Relaxed structures: Au8Sb

The outermost plane of Au on both faces of a (110) film of Au8Sb was replaced by Cu, Pd or Ag. The film has 18 atoms in its cell. They relaxed, at the in-plane lattice that an earlier step gave it.

A (110) film of Au8Sb, about 13 Å thick, relaxed in PBEsol:
18
Lattice="4.0864 0 0 -2.0432 6.2619 0 0 0 23.5734" pbc="T T F"
Au 0 0 6.549
Au 2.043 2.136 6.651
Au 0 4.126 6.651
Sb 2.043 0 8.537
Au 0 2.13 8.75
Au 2.043 4.132 8.75
Au 0 0 10.756
Au 2.043 2.076 10.786
Au 0 4.186 10.786
Au 2.043 0 12.818
Au 0 2.076 12.787
Au 2.043 4.186 12.787
Au 2.043 2.13 14.824
Au 0 4.132 14.824
Sb 0 0 15.036
Au 0 2.136 16.923
Au 2.043 4.126 16.923
Au 2.043 0 17.025

A (110) film of Au8Sb, about 13 Å thick, with Cu for the outermost Au, relaxed in PBEsol:
18
Lattice="4.0864 0 0 -2.0432 6.2619 0 0 0 23.4764" pbc="T T F"
Cu 0 0 6.949
Cu 2.043 1.533 6.866
Cu 0 4.729 6.866
Au 0 2.24 8.25
Au 2.043 4.022 8.25
Sb 2.043 0 8.907
Au 2.043 2.181 10.646
Au 0 4.081 10.646
Au 0 0 10.797
Au 2.043 0 12.68
Au 0 2.181 12.831
Au 2.043 4.081 12.831
Sb 0 0 14.569
Au 2.043 2.24 15.227
Au 0 4.022 15.227
Cu 2.043 0 16.528
Cu 0 1.533 16.611
Cu 2.043 4.729 16.611

A (110) film of Au8Sb, about 13 Å thick, with Pd for the outermost Au, relaxed in PBEsol:
18
Lattice="4.0864 0 0 -2.0432 6.2619 0 0 0 23.4764" pbc="T T F"
Pd 0 0 6.718
Pd 2.043 2.156 6.843
Pd 0 4.105 6.843
Sb 2.043 0 8.292
Au 0 2.114 8.743
Au 2.043 4.148 8.743
Au 0 0 10.714
Au 2.043 2.061 10.745
Au 0 4.201 10.745
Au 0 2.061 12.731
Au 2.043 4.201 12.731
Au 2.043 0 12.762
Au 2.043 2.114 14.733
Au 0 4.148 14.733
Sb 0 0 15.185
Pd 0 2.156 16.633
Pd 2.043 4.105 16.633
Pd 2.043 0 16.759

A (110) film of Au8Sb, about 13 Å thick, with Ag for the outermost Au, relaxed in PBEsol:
18
Lattice="4.0864 0 0 -2.0432 6.2619 0 0 0 23.4764" pbc="T T F"
Ag 0 0 6.541
Ag 2.043 2.123 6.604
Ag 0 4.139 6.604
Sb 2.043 0 8.617
Au 0 2.127 8.624
Au 2.043 4.135 8.624
Au 0 0 10.736
Au 2.043 2.101 10.717
Au 0 4.161 10.717
Au 2.043 0 12.741
Au 0 2.101 12.759
Au 2.043 4.161 12.759
Sb 0 0 14.86
Au 2.043 2.127 14.852
Au 0 4.135 14.852
Ag 2.043 0 16.935
Ag 0 2.123 16.873
Ag 2.043 4.139 16.873
